Relaxed structures: ZnWO4

A uniaxial stress strained ZnWO4 along [010]. Positive strain is tensile. The atoms and the rest of the lattice relaxed, so that the only stress is the imposed one.

ZnWO4 (P2/c), -1% uniaxial strain along [010], relaxed in PBE (VASP):
{"group": "P2/c", "cell": {"a": 4.752, "b": 5.76, "c": 4.993, "beta": 90.78}, "sites": [["O", "4g", 0.2146, 0.1067, 0.4361], ["O", "4g", 0.2563, 0.3748, 0.9011], ["W", "2e", 0, 0.1802, 0.75], ["Zn", "2f", 0.5, 0.321, 0.25]]}

ZnWO4 (P2/c), +1% uniaxial strain along [010], relaxed in PBE (VASP):
{"group": "P2/c", "cell": {"a": 4.727, "b": 5.877, "c": 4.964, "beta": 91.0}, "sites": [["O", "4g", 0.2156, 0.1051, 0.4367], ["O", "4g", 0.2557, 0.3715, 0.9038], ["W", "2e", 0, 0.1792, 0.75], ["Zn", "2f", 0.5, 0.3186, 0.25]]}

ZnWO4 (P2/c), +2% uniaxial strain along [010], relaxed in PBE (VASP):
{"group": "P2/c", "cell": {"a": 4.719, "b": 5.935, "c": 4.949, "beta": 91.18}, "sites": [["O", "4g", 0.216, 0.1042, 0.4372], ["O", "4g", 0.2553, 0.3697, 0.9055], ["W", "2e", 0, 0.1788, 0.75], ["Zn", "2f", 0.5, 0.3163, 0.25]]}

ZnWO4 (P2/c), +2% uniaxial strain along [010], other dimensions held, relaxed in PBE (VASP):
{"group": "P2/c", "cell": {"a": 4.739, "b": 5.935, "c": 4.978, "beta": 90.88}, "sites": [["O", "4g", 0.2149, 0.1048, 0.4369], ["O", "4g", 0.255, 0.3688, 0.9041], ["W", "2e", 0, 0.1787, 0.75], ["Zn", "2f", 0.5, 0.3164, 0.25]]}
